Relaxed structures: Sr2HfPbO6

In Sr2HfPbO6 at 3 GPa, every Pb atom was replaced by Zr or Sn. Each began in the structure of Sr2HfPbO6, and the atoms and the lattice relaxed at 3 GPa within its symmetry.

Sr2HfPbO6 (Fm-3m), at 3 GPa, relaxed in LDA (VASP):
{"group": "Fm-3m", "cell": {"a": 8.196}, "sites": [["Hf", "4a", 0, 0, 0], ["O", "24e", 0, 0, 0.2451], ["Pb", "4b", 0, 0, 0.5], ["Sr", "8c", 0.25, 0.25, 0.25]]}

Sr2HfZrO6 (Fm-3m), at 3 GPa, relaxed in r2SCAN (VASP):
{"group": "Fm-3m", "cell": {"a": 8.211}, "sites": [["Hf", "4a", 0, 0, 0], ["O", "24e", 0, 0, 0.2487], ["Sr", "8c", 0.25, 0.25, 0.25], ["Zr", "4b", 0, 0, 0.5]]}

Sr2HfZrO6 (Fm-3m), at 3 GPa, relaxed in PBEsol (ABINIT):
{"group": "Fm-3m", "cell": {"a": 8.175}, "sites": [["Hf", "4a", 0, 0, 0], ["O", "24e", 0, 0, 0.2489], ["Sr", "8c", 0.25, 0.25, 0.25], ["Zr", "4b", 0, 0, 0.5]]}

Sr2HfZrO6 (Fm-3m), at 3 GPa, relaxed in LDA (VASP):
{"group": "Fm-3m", "cell": {"a": 8.124}, "sites": [["Hf", "4a", 0, 0, 0], ["O", "24e", 0, 0, 0.2489], ["Sr", "8c", 0.25, 0.25, 0.25], ["Zr", "4b", 0, 0, 0.5]]}

Sr2HfSnO6 (Fm-3m), at 3 GPa, relaxed in r2SCAN (VASP) (doubtful):
{"group": "Fm-3m", "cell": {"a": 8.125}, "sites": [["Hf", "4a", 0, 0, 0], ["O", "24e", 0, 0, 0.2504], ["Sn", "4b", 0, 0, 0.5], ["Sr", "8c", 0.25, 0.25, 0.25]]}

Sr2HfSnO6 (Fm-3m), at 3 GPa, relaxed in PBEsol (ABINIT):
{"group": "Fm-3m", "cell": {"a": 8.107}, "sites": [["Hf", "4a", 0, 0, 0], ["O", "24e", 0, 0, 0.25], ["Sn", "4b", 0, 0, 0.5], ["Sr", "8c", 0.25, 0.25, 0.25]]}

Sr2HfSnO6 (Fm-3m), at 3 GPa, relaxed in LDA (VASP):
{"group": "Fm-3m", "cell": {"a": 8.046}, "sites": [["Hf", "4a", 0, 0, 0], ["O", "24e", 0, 0, 0.2503], ["Sn", "4b", 0, 0, 0.5], ["Sr", "8c", 0.25, 0.25, 0.25]]}
